Relaxed structures: Zr2TiSiO8

In Zr2TiSiO8, every Ti atom was replaced by Ge or Hf. Each began in the structure of Zr2TiSiO8, and the atoms and the lattice relaxed within its symmetry.

Zr2GeSiO8 (I-4m2), relaxed in PBE (VASP):
{"group": "I-4m2", "cell": {"a": 6.73, "c": 6.174}, "sites": [["Ge", "2b", 0, 0, 0.5], ["O", "8i", 0, 0.1886, 0.6963], ["O", "8i", 0, 0.3175, 0.0719], ["Si", "2c", 0, 0.5, 0.25], ["Zr", "2a", 0, 0, 0], ["Zr", "2d", 0, 0.5, 0.75]]}

Zr2HfSiO8 (I-4m2), held on the lattice of Zr2TiSiO8, relaxed in PBE (VASP):
{"group": "I-4m2", "cell": {"a": 6.769, "c": 6.226}, "sites": [["Hf", "2b", 0, 0, 0.5], ["O", "8i", 0, 0.1981, 0.7156], ["O", "8i", 0, 0.3167, 0.0788], ["Si", "2c", 0, 0.5, 0.25], ["Zr", "2a", 0, 0, 0], ["Zr", "2d", 0, 0.5, 0.75]]}
